Relaxed structures: BaMoFeP2

Films of BaMoFeP2 with (100) faces were cut to different thicknesses. Each has the bulk's composition, and bare surfaces. The in-plane lattice was held at the bulk's, and all atoms relaxed.

The (100) surface of BaMoFeP2 (I-4m2), 3.9 Å film, spin-polarized, relaxed in PBEsol (GPAW):
10
Lattice="3.878 0 0 0 12.8579 0 0 0 14.9325" pbc="T T F"
P 1.939 2.111 5.907
Mo 0 3.407 6.251
P 1.939 10.554 6.475
Fe 0 9.567 7.051
Ba 0 0.077 7.407
Ba 1.939 6.506 7.525
Fe 1.939 3.139 7.882
P 0 4.125 8.458
Mo 1.939 9.836 8.682
P 0 8.54 9.025

The (100) surface of BaMoFeP2 (I-4m2), 5.8 Å film, spin-polarized, relaxed in PBEsol (GPAW):
15
Lattice="3.878 0 0 0 12.8579 0 0 0 16.8649" pbc="T T F"
Ba 1.939 6.423 6.417
P 1.939 10.74 6.456
Mo 0 3.323 6.56
P 1.939 2.033 6.661
Fe 0 9.645 6.731
Fe 1.939 3.491 8.432
P 0 4.71 8.432
P 0 8.067 8.432
Mo 1.939 9.454 8.432
Ba 0 12.813 8.432
Fe 0 9.645 10.134
P 1.939 2.033 10.204
Mo 0 3.323 10.305
Ba 1.939 6.423 10.448
P 1.939 10.74 10.409

The (100) surface of BaMoFeP2 (I-4m2), 7.7 Å film, spin-polarized, relaxed in PBEsol (GPAW):
20
Lattice="3.878 0 0 0 12.8579 0 0 0 18.7974" pbc="T T F"
P 1.939 2.181 6.495
Ba 1.939 6.655 6.571
P 1.939 10.169 6.605
Mo 0 3.49 6.725
Fe 0 9.268 7.217
Ba 0 12.68 7.732
Fe 1.939 3.668 8.264
P 0 4.992 8.545
Mo 1.939 9.468 8.904
P 0 8.148 9.216
P 1.939 1.719 9.582
Mo 0 3.039 9.894
P 1.939 11.421 10.253
Fe 0 10.097 10.534
Ba 1.939 6.251 11.065
Fe 1.939 2.839 11.58
Mo 1.939 9.919 12.072
Ba 0 0.226 12.227
P 0 3.74 12.193
P 0 8.61 12.302
